Orthorhombic Ru2CuNi from first principles

This crystal was modelled from Ru2CoNi (P2/m; itself made from CoFe by substitution) by replacing Co by Cu.

Method
VASP relaxed the cell in PBEsol, with PBE PAW potentials (Ni, Cu, Ru_pv), a 500 eV cutoff, Gaussian smearing of 0.1 eV. That geometry also served for LAK (VASP). A copy was also relaxed with the machine-learned potential PET-OMat-S.

Computing times, on virtual CPUs of a shared server
Method | k-points | One run
PBEsol (VASP) | 14×8×8 | 2.5 min on 2 CPUs
LAK (VASP) | 14×8×8 | 8.6 min on 4 CPUs
PET-OMat-S | n/a | under 1 s on 1 CPU
One run is the wall time to compute the 4-atom cell from scratch, at fixed geometry with those k-points, plus any analysis of its bands, orbitals and charges, which differs between methods.

The cell's proportions changed by 57% as it relaxed. The density of states is a broadened average over interpolated bands, and can be 20% or more from the value at the Fermi level itself. The properties listed below are for a state with no moment on Ni. The Fermi velocity is from interpolated bands, which at times puts it 10 to 20% too low.

Properties
Property | PBEsol | PET-OMat-S | LAK
Formation energy (eV/atom) | 0.275 | 0.277 | n/a
Volume per atom (Å³) | 12.21 | 12.65 | n/a
Bulk modulus (GPa) | n/a | 226 | n/a
Density of states at E_F (states/eV per atom) | 1.12 | n/a | 1.00
Mean Fermi velocity (10⁵ m/s) | 3.4 | n/a | 3.7

It has no band gap in PBEsol, and the states at the Fermi level are mainly Ru d.

Stability
At 0 K, PET-OMat-S finds no imaginary vibration in a supercell of 64 atoms. In PBEsol it is unstable against its elements.

Structure
Orthorhombic, Pmmm (No. 47), with a = 2.554 Å, b = 3.745 Å, c = 5.106 Å
Cu 1c (0, 0, 1/2)
Ni 1a (0, 0, 0)
Ru 2t (1/2, 1/2, 0.246)